Computed properties of Sb3Ga2N5 (I-4m2)

Sb3Ga2N5 was modelled from In3Ga2N5 (I-4m2; itself made from InN by substitution) by replacing In by Sb.

We optimised the atoms and lattice with plane-wave r2SCAN in VASP, keeping the symmetry. For comparison we relaxed it with PBEsol (VASP), the machine-learned potential SevenNet-l3i5 and optPBE-vdW (VASP).

Computing times, on virtual CPUs of a shared Intel Xeon server
Method | k-points | One run
r2SCAN (VASP) | 9×9×9 | 4.2 min on 2 CPUs
PBEsol (VASP) | 9×9×9 | 4.1 min on 1 CPU
optPBE-vdW (VASP) | 9×9×9 | 4.3 min on 1 CPU
revTPSS (VASP) | 9×9×9 | 5.6 min on 2 CPUs
HSE06 (VASP) | 5×5×5 | 28 min on 16 CPUs
SevenNet-l3i5 | n/a | under 1 s on 1 CPU
One run is the wall time to compute the 10-atom cell from scratch, at fixed geometry with those k-points, plus any analysis of its bands, orbitals and charges, which differs between methods.

The cell's proportions changed by 27% as it relaxed. A machine-learned potential finds that this structure, once disturbed, distorts and gains at least 46 meV per atom. optPBE-vdW is a nonlocal van der Waals functional whose exchange was fitted to molecular dimers. The density of states is a broadened average over interpolated bands, and can be 20% or more from the value at the Fermi level itself.

data_Sb3Ga2N5
_symmetry_space_group_name_H-M 'I-4m2'
_symmetry_Int_Tables_number 119
_cell_length_a 3.224
_cell_length_b 3.224
_cell_length_c 29.336
_cell_angle_alpha 90
_cell_angle_beta 90
_cell_angle_gamma 90
loop_
_atom_site_label
_atom_site_fract_x
_atom_site_fract_y
_atom_site_fract_z
N1 0 0.5 0.1744
N2 0.5 0 0.25
N3 0.5 0 0.0409
Ga1 0 0 0.2119
Sb1 0 0 0
Sb2 0 0 0.3773

At 0 K, r2SCAN finds a vibration that is very soft or unstable. In r2SCAN it is unstable against its elements.

Method | Formation energy (eV/atom) | Volume per atom (Å³) | Density of states at E_F (states/eV per atom) | Highest phonon at Γ (cm⁻¹)
r2SCAN | 0.213 | 15.24 | 0.19 | n/a
PBEsol | 0.195 | 15.05 | 0.21 | 640
SevenNet-l3i5 | 0.262 | 15.69 | n/a | 610
optPBE-vdW | 0.243 | 15.81 | 0.21 | n/a

It has no band gap in r2SCAN, and the states at the Fermi level are mainly N p and Sb p.